NbMo3Se4Te4 (P3m1)

NbMo3Se4Te4 was modelled from WMo3Se4Te4 (P3m1; itself made from MoSe2 by substitution) by replacing W by Nb.

The geometry is from PBE+D3(BJ) (GPAW, 550 eV cutoff) under symmetry constraints.

Computing times, on virtual CPUs of a shared server
Method | k-points | One run
PBE+D3(BJ) (GPAW) | 11×11×1 | 2 min on 6 CPUs
r2SCAN+rVV10 (VASP) | 11×11×1 | not given
One run is the wall time to compute the 12-atom cell from scratch, at fixed geometry with those k-points, plus any analysis of its bands, orbitals and charges, which differs between methods.

The density of states is a broadened average over interpolated bands, and can be 20% or more from the value at the Fermi level itself. The orbitals' densities at the program's own Fermi level add up to more than the PBE+D3(BJ) density of states. Two such values in three are over 10% too low, and some by half.

The crystal is trigonal (P3m1). Its primitive cell in extended XYZ format, in Å:
12
Lattice="3.4131 0 0 -1.7066 2.9558 0 0 0 26.2298" pbc="T T T"
Se 1.707 0.985 11.758
Se 1.707 0.985 24.421
Se 0 0 18.219
Se 1.707 0.985 21.165
Mo 1.707 0.985 3.126
Mo 0 0 22.791
Mo 1.707 0.985 16.618
Te 0 0 4.975
Te 1.707 0.985 8.161
Te 0 0 1.283
Te 0 0 14.754
Nb 0 0 10.108

Method | Formation energy (eV/atom) | Volume per atom (Å³) | Density of states within 0.4 eV of E_F (states/eV per atom)
PBE+D3(BJ) | −0.500 | 22.05 | 0.29

It has no band gap in PBE+D3(BJ).